Relaxed structures: PtPb4

Biaxial strain was applied to PtPb4 in the (100) plane. Positive strain is tensile. The atoms and the rest of the lattice relaxed, so that the only stress is the imposed one.

PtPb4 (P4/nbm), -0.75% biaxial strain in the (100) plane, relaxed in PBEsol (GPAW):
{"group": "Pban", "origin": 2, "cell": {"a": 6.663, "b": 6.769, "c": 5.839}, "sites": [["Pb", "8m", 0.0805, 0.5789, 0.7478], ["Pt", "2a", 0.25, 0.25, 0]]}

PtPb4 (P4/nbm), -1.5% biaxial strain in the (100) plane, relaxed in PBEsol (GPAW):
{"group": "Pban", "origin": 2, "cell": {"a": 6.612, "b": 6.822, "c": 5.795}, "sites": [["Pb", "8m", 0.0818, 0.579, 0.7475], ["Pt", "2a", 0.25, 0.25, 0]]}

PtPb4 (P4/nbm), -2.25% biaxial strain in the (100) plane, relaxed in PBEsol (GPAW):
{"group": "Pban", "origin": 2, "cell": {"a": 6.562, "b": 6.875, "c": 5.751}, "sites": [["Pb", "8m", 0.0828, 0.5789, 0.7473], ["Pt", "2a", 0.25, 0.25, 0]]}

PtPb4 (P4/nbm), -2.25% biaxial strain in the (100) plane, other dimensions held, relaxed in PBEsol (GPAW):
{"group": "Pban", "origin": 2, "cell": {"a": 6.562, "b": 6.713, "c": 5.751}, "sites": [["Pb", "8m", 0.0816, 0.5794, 0.745], ["Pt", "2a", 0.25, 0.25, 0]]}
